NbRuIr2O8 (P2/m)

NbRuIr2O8 was modelled from NbIr3O8 (P2/m; itself made from IrO2 by substitution) by replacing 33.3% of the Ir by Ru in an ordered pattern.

Structure relaxed by r2SCAN in the program VASP. Also run on that structure: PBE (Quantum ESPRESSO). Relaxed separately: PBEsol (VASP) and the machine-learned potential MACE-MPA-0.

Computing times, on virtual CPUs of a shared server
Method | k-points | One run
r2SCAN (VASP) | 8×11×4 | not given
r2SCAN (GPAW) | 8×11×4 | 14 min on 8 CPUs
PBEsol (VASP) | 8×11×4 | not given
PBE (Quantum ESPRESSO) | 8×11×4 | not given
rSCAN (VASP) | 8×11×4 | not given
MACE-MPA-0 | n/a | under 1 s on 1 CPU
One run is the wall time to compute the 12-atom cell from scratch, at fixed geometry with those k-points, plus any analysis of its bands, orbitals and charges, which differs between methods.

The density of states is a broadened average over interpolated bands, and can be 20% or more from the value at the Fermi level itself.

Monoclinic, P2/m (No. 10), with a = 4.549 Å, b = 3.150 Å, c = 9.183 Å, β = 90.6°
O 2m (0.313, 0, 0.093), 2n (0.807, 1/2, 0.146), 2m (0.301, 0, 0.595), 2n (0.203, 1/2, 0.342)
Nb 1h (1/2, 1/2, 1/2)
Ru 1e (1/2, 1/2, 0)
Ir 2m (0.004, 0, 0.239)

Property | r2SCAN | PBEsol | MACE-MPA-0 | PBE
Formation energy (eV/atom) | −1.535 | −1.433 | −1.421 | n/a
Volume per atom (Å³) | 10.96 | 10.81 | 11.42 | n/a
Bulk modulus (GPa) | n/a | n/a | 243 | n/a
Density of states within 0.4 eV of E_F (states/eV per atom) | 0.32 | 0.37 | n/a | 0.37

It has no band gap in r2SCAN, and the states at the Fermi level are mainly Ir d, O p and Ru d.

At 0 K, MACE-MPA-0 finds it unstable, with imaginary vibration at the zone centre (down to 86i cm⁻¹). Its r2SCAN energy of mixing from NbIr3O8 and NbRu3O8 in the P2/m structure is −14 meV/atom.